Relaxed structures: NbGe

The outermost plane of Nb on both faces of a (001) film of NbGe was replaced by Ti, Mn or Ta. The film has 16 atoms in its cell. They relaxed, at the in-plane lattice that an earlier step gave it.

A (001) film of NbGe, about 10 Å thick, relaxed in PBEsol:
16
Lattice="5.0996 0 0 0 5.0996 0 0 0 21.773" pbc="T T F"
Ge 4.187 2.096 6.651
Nb 1.625 3.021 6.78
Ge 2.07 0.396 7.5
Nb 4.557 4.591 7.635
Nb 0.606 2.019 9.042
Ge 3.087 3.073 9.18
Nb 3.118 0.564 10.137
Ge 0.527 4.639 10.102
Nb 1.981 3.114 11.636
Ge 4.572 2.089 11.671
Ge 2.012 0.523 12.593
Nb 4.493 4.569 12.731
Nb 0.542 2.041 14.138
Ge 3.03 2.946 14.273
Nb 3.474 0.471 14.993
Ge 0.913 4.645 15.122

A (001) film of NbGe, about 10 Å thick, relaxed in r2SCAN:
16
Lattice="5.0996 0 0 0 5.0996 0 0 0 21.773" pbc="T T F"
Ge 4.201 2.107 6.559
Nb 1.637 3.019 6.719
Ge 2.078 0.393 7.466
Nb 4.557 4.589 7.599
Nb 0.597 2.014 9
Ge 3.083 3.068 9.154
Nb 3.108 0.571 10.138
Ge 0.517 4.637 10.095
Nb 1.991 3.12 11.635
Ge 4.582 2.087 11.678
Ge 2.016 0.519 12.619
Nb 4.503 4.564 12.773
Nb 0.543 2.039 14.174
Ge 3.022 2.943 14.307
Nb 3.463 0.469 15.054
Ge 0.899 4.656 15.214

A (001) film of NbGe, about 10 Å thick, with Ti for the outermost Nb, relaxed in PBEsol:
16
Lattice="5.0996 0 0 0 5.0996 0 0 0 21.4727" pbc="T T F"
Ge 4.194 2.098 6.572
Ti 1.652 3.033 6.675
Ge 2.023 0.406 7.343
Nb 4.515 4.588 7.475
Nb 0.573 2.015 8.934
Ge 3.065 3.072 9.045
Ge 0.536 4.62 9.916
Nb 3.125 0.567 9.971
Nb 1.975 3.117 11.502
Ge 4.563 2.07 11.557
Ge 2.035 0.522 12.428
Nb 4.526 4.564 12.539
Nb 0.584 2.038 13.997
Ge 3.077 2.956 14.13
Ti 3.448 0.483 14.797
Ge 0.906 4.647 14.9

A (001) film of NbGe, about 10 Å thick, with Ti for the outermost Nb, relaxed in r2SCAN:
16
Lattice="5.0996 0 0 0 5.0996 0 0 0 21.4727" pbc="T T F"
Ge 4.213 2.109 6.48
Ti 1.669 3.026 6.62
Ge 2.035 0.405 7.301
Nb 4.516 4.586 7.432
Nb 0.563 2.006 8.9
Ge 3.06 3.074 9.022
Ge 0.527 4.615 9.904
Nb 3.115 0.577 9.972
Nb 1.984 3.127 11.501
Ge 4.572 2.066 11.569
Ge 2.039 0.524 12.451
Nb 4.537 4.555 12.573
Nb 0.584 2.036 14.04
Ge 3.065 2.955 14.172
Ti 3.431 0.476 14.852
Ge 0.887 4.659 14.993

A (001) film of NbGe, about 10 Å thick, with Mn for the outermost Nb, spin-polarized, relaxed in PBEsol:
16
Lattice="5.0996 0 0 0 5.0996 0 0 0 21.4727" pbc="T T F"
Ge 4.232 2.094 6.636
Mn 1.793 3.107 6.83
Ge 2.033 0.445 7.308
Nb 4.534 4.576 7.487
Nb 0.594 1.983 8.937
Ge 3.122 3.051 9.077
Ge 0.542 4.597 9.915
Nb 3.129 0.545 9.972
Nb 1.97 3.095 11.5
Ge 4.558 2.047 11.558
Ge 1.977 0.502 12.396
Nb 4.505 4.533 12.536
Nb 0.565 2.026 13.986
Ge 3.067 2.995 14.165
Mn 3.307 0.557 14.643
Ge 0.868 4.644 14.836

A (001) film of NbGe, about 10 Å thick, with Mn for the outermost Nb, spin-polarized, relaxed in r2SCAN (doubtful):
16
Lattice="5.0996 0 0 0 5.0996 0 0 0 21.4727" pbc="T T F"
Ge 4.361 2.101 6.504
Mn 1.846 3.092 6.644
Ge 2.043 0.464 7.309
Nb 4.518 4.581 7.418
Nb 0.573 1.971 8.927
Ge 3.127 3.045 9.04
Ge 0.53 4.588 9.881
Nb 3.129 0.557 9.983
Nb 1.97 3.107 11.49
Ge 4.569 2.038 11.592
Ge 1.973 0.495 12.433
Nb 4.527 4.521 12.546
Nb 0.581 2.031 14.054
Ge 3.056 3.014 14.164
Mn 3.254 0.542 14.829
Ge 0.739 4.651 14.968

A (001) film of NbGe, about 10 Å thick, with Ta for the outermost Nb, relaxed in PBEsol:
16
Lattice="5.0996 0 0 0 5.0996 0 0 0 21.4727" pbc="T T F"
Ge 4.228 2.106 6.446
Ta 1.656 3.019 6.668
Ge 2.07 0.396 7.342
Nb 4.556 4.585 7.462
Nb 0.608 2.01 8.898
Ge 3.105 3.081 9.05
Ge 0.523 4.63 9.937
Nb 3.118 0.571 9.987
Ge 4.577 2.08 11.536
Nb 1.982 3.121 11.486
Ge 1.995 0.532 12.423
Nb 4.492 4.559 12.575
Nb 0.543 2.035 14.011
Ge 3.03 2.946 14.13
Ta 3.443 0.469 14.804
Ge 0.872 4.656 15.027

A (001) film of NbGe, about 10 Å thick, with Ta for the outermost Nb, relaxed in r2SCAN:
16
Lattice="5.0996 0 0 0 5.0996 0 0 0 21.4727" pbc="T T F"
Ge 4.267 2.13 6.329
Ta 1.687 3.008 6.616
Ge 2.079 0.383 7.318
Nb 4.56 4.58 7.419
Nb 0.598 2.004 8.857
Ge 3.103 3.082 9.028
Ge 0.509 4.629 9.928
Nb 3.108 0.581 9.994
Ge 4.591 2.079 11.545
Nb 1.992 3.131 11.479
Ge 1.996 0.532 12.445
Nb 4.501 4.554 12.615
Nb 0.539 2.031 14.054
Ge 3.021 2.933 14.155
Ta 3.412 0.458 14.857
Ge 0.833 4.68 15.143
